Relaxed structures: SnGeO2

In SnGeO2, one O atom in 16 (next to 4 Ge) was replaced by N or F. All runs used one cell of 32 atoms, in which the atoms and the lattice relaxed.

SnGeO2 (P4/nmm), relaxed in rVV10:
{"group": "P4/nmm", "origin": 2, "cell": {"a": 3.778, "c": 9.432}, "sites": [["Ge", "2c", 0.25, 0.25, 0.6054], ["O", "2a", 0.25, 0.75, 0], ["O", "2b", 0.25, 0.75, 0.5], ["Sn", "2c", 0.25, 0.25, 0.1278]]}

N substituting for O (next to 4 Ge) in SnGeO2 (P4/nmm), 1 in 16, relaxed in rVV10:
{"group": "P-4m2", "cell": {"a": 7.512, "c": 9.446}, "sites": [["Ge", "4j", 0, 0.2386, 0.606], ["Ge", "4k", 0.2485, 0.5, 0.3952], ["N", "1d", 0, 0, 0.5], ["O", "1a", 0, 0, 0], ["O", "1b", 0.5, 0.5, 0], ["O", "1c", 0.5, 0.5, 0.5], ["O", "2g", 0, 0.5, 0.0013], ["O", "2g", 0, 0.5, 0.4953], ["O", "4h", 0.2497, 0.2497, 0], ["O", "4i", 0.2551, 0.2551, 0.5], ["Sn", "4j", 0, 0.2496, 0.128], ["Sn", "4k", 0.2498, 0.5, 0.8714]]}

F substituting for O (next to 4 Ge) in SnGeO2 (P4/nmm), 1 in 16, relaxed in rVV10:
{"group": "P-4m2", "cell": {"a": 7.577, "c": 9.291}, "sites": [["F", "1d", 0, 0, 0.5], ["Ge", "4j", 0, 0.2726, 0.6118], ["Ge", "4k", 0.2572, 0.5, 0.3869], ["O", "1a", 0, 0, 0], ["O", "1b", 0.5, 0.5, 0], ["O", "1c", 0.5, 0.5, 0.5], ["O", "2g", 0, 0.5, 0.0003], ["O", "2g", 0, 0.5, 0.5018], ["O", "4h", 0.2507, 0.2507, 0], ["O", "4i", 0.2494, 0.2494, 0.5], ["Sn", "4j", 0, 0.2497, 0.1312], ["Sn", "4k", 0.2493, 0.5, 0.8715]]}
